Relaxed structures: Zr3TiO6Se2

In Zr3TiO6Se2, every Se atom was replaced by S or Te. Each began in the structure of Zr3TiO6Se2, and the atoms and the lattice relaxed within its symmetry.

Zr3TiO6S2 (Pm), unstable to distortion according to a learned potential, relaxed in PBE (VASP):
{"group": "Pm", "cell": {"a": 5.676, "b": 3.501, "c": 8.872, "beta": 90.59}, "sites": [["O", "1a", 0.1175, 0, 0.7444], ["O", "1a", 0.3959, 0, 0.1714], ["O", "1a", 0.5684, 0, 0.7203], ["O", "1a", 0.7545, 0, 0.3423], ["O", "1b", 0.35, 0.5, 0.9141], ["O", "1b", 0.6888, 0.5, 0.5475], ["S", "1b", 0.1993, 0.5, 0.4648], ["S", "1b", 0.8696, 0.5, 0.0548], ["Ti", "1b", 0.4129, 0.5, 0.7021], ["Zr", "1a", 0.1822, 0, 0.9866], ["Zr", "1a", 0.8774, 0, 0.5727], ["Zr", "1b", 0.5837, 0.5, 0.2789]]}

Zr3TiO6Te2 (Pm), unstable to distortion according to a learned potential, relaxed in PBE (VASP):
{"group": "Pm", "cell": {"a": 6.229, "b": 3.628, "c": 9.206, "beta": 95.31}, "sites": [["O", "1a", 0.0808, 0, 0.7489], ["O", "1a", 0.4228, 0, 0.1494], ["O", "1a", 0.5529, 0, 0.7213], ["O", "1a", 0.7007, 0, 0.3624], ["O", "1b", 0.3529, 0.5, 0.8999], ["O", "1b", 0.7103, 0.5, 0.5881], ["Te", "1b", 0.1965, 0.5, 0.4528], ["Te", "1b", 0.8876, 0.5, 0.0568], ["Ti", "1b", 0.4565, 0.5, 0.7085], ["Zr", "1a", 0.2128, 0, 0.9607], ["Zr", "1a", 0.8538, 0, 0.5864], ["Zr", "1b", 0.5725, 0.5, 0.2649]]}

Zr3TiO6Te2 (Pm), held on the lattice of Zr3TiO6Se2, relaxed in r2SCAN (VASP):
{"group": "Pm", "cell": {"a": 5.796, "b": 3.535, "c": 8.894, "beta": 92.16}, "sites": [["O", "1a", 0.1298, 0, 0.7393], ["O", "1a", 0.4191, 0, 0.1686], ["O", "1a", 0.5576, 0, 0.727], ["O", "1a", 0.7327, 0, 0.3638], ["O", "1b", 0.3638, 0.5, 0.9099], ["O", "1b", 0.6784, 0.5, 0.563], ["Te", "1b", 0.1694, 0.5, 0.4324], ["Te", "1b", 0.8585, 0.5, 0.0299], ["Ti", "1b", 0.4111, 0.5, 0.701], ["Zr", "1a", 0.2286, 0, 0.98], ["Zr", "1a", 0.855, 0, 0.5952], ["Zr", "1b", 0.5959, 0.5, 0.2898]]}

Zr3TiO6Te2 (Pm), held on the lattice of Zr3TiO6Se2, relaxed in PBE (VASP):
{"group": "Pm", "cell": {"a": 5.828, "b": 3.544, "c": 9.003, "beta": 92.19}, "sites": [["O", "1a", 0.1258, 0, 0.74], ["O", "1a", 0.4179, 0, 0.1681], ["O", "1a", 0.5574, 0, 0.7257], ["O", "1a", 0.7328, 0, 0.363], ["O", "1b", 0.3655, 0.5, 0.9094], ["O", "1b", 0.6782, 0.5, 0.5621], ["Te", "1b", 0.1691, 0.5, 0.4325], ["Te", "1b", 0.8606, 0.5, 0.0334], ["Ti", "1b", 0.4111, 0.5, 0.7009], ["Zr", "1a", 0.2306, 0, 0.9797], ["Zr", "1a", 0.8553, 0, 0.5946], ["Zr", "1b", 0.5957, 0.5, 0.2906]]}
